Cd3ZnTe2Se2 (Amm2)

Cd3ZnTe2Se2 was derived from Cd3ZnTe4 (Amm2; itself made from CdTe by substitution) by replacing 50% of the Te by Se in an ordered pattern.

We optimised the atoms and lattice with plane-wave r2SCAN in VASP, keeping the symmetry. We then ran the hybrid HSE06@PBE (GPAW) on the result. For comparison we relaxed it with PBEsol (VASP).

Computing times, on virtual CPUs of a shared Intel Xeon server
Method | k-points | One run
r2SCAN (VASP) | 6×4×4 | not given
r2SCAN (GPAW) | 6×4×4 | 7.2 min on 8 CPUs
PBEsol (VASP) | 6×4×4 | not given
GLLB-SC (GPAW) | 6×4×4 | 89 s on 2 CPUs
HSE06@PBE (GPAW) | 3×2×2 | 64 s on 2 CPUs
One run is the wall time to compute the 8-atom cell from scratch, at fixed geometry with those k-points, plus any analysis of its bands, orbitals and charges, which differs between methods.

Spin-orbit coupling is left out of the properties listed below, though the crystal holds Te.

data_Cd3ZnTe2Se2
_symmetry_space_group_name_H-M 'Amm2'
_symmetry_Int_Tables_number 38
_cell_length_a 4.395
_cell_length_b 8.864
_cell_length_c 12.448
_cell_angle_alpha 90
_cell_angle_beta 90
_cell_angle_gamma 90
loop_
_atom_site_label
_atom_site_fract_x
_atom_site_fract_y
_atom_site_fract_z
Zn1 0 0 0.0065
Cd1 0.5 0.2451 0.2407
Cd2 0 0 0.5092
Se1 0.5 0 0.6278
Te1 0 0.259 0.3812
Se2 0.5 0 0.1129

Zn has 2 Se at 2.57 and 2 Te at 2.64 Å; Cd has 2 Se at 2.65 to 2.69 and 2 Te at 2.79 to 2.81 Å.

Property | r2SCAN | HSE06@PBE | PBEsol
Band gap (eV) | 0.90 | 1.18 | 0.39
Formation energy (eV/atom) | −0.637 | n/a | −0.455
Volume per atom (Å³) | 30.31 | n/a | 29.57
Harmonic-mean electron mass (m_e) | 0.095 | n/a | 0.052
Harmonic-mean hole mass (m_e) | 0.22 | n/a | 0.12

In r2SCAN the gap is direct; the valence edge is mainly Te p and Se p.

At 0 K, the machine-learned potential PET-OMAD-S+D3(BJ) finds no imaginary vibration in a supercell of 16 atoms. Its r2SCAN energy of mixing from Cd3ZnTe4 and Cd3ZnSe4 in the Amm2 structure is +18 meV/atom.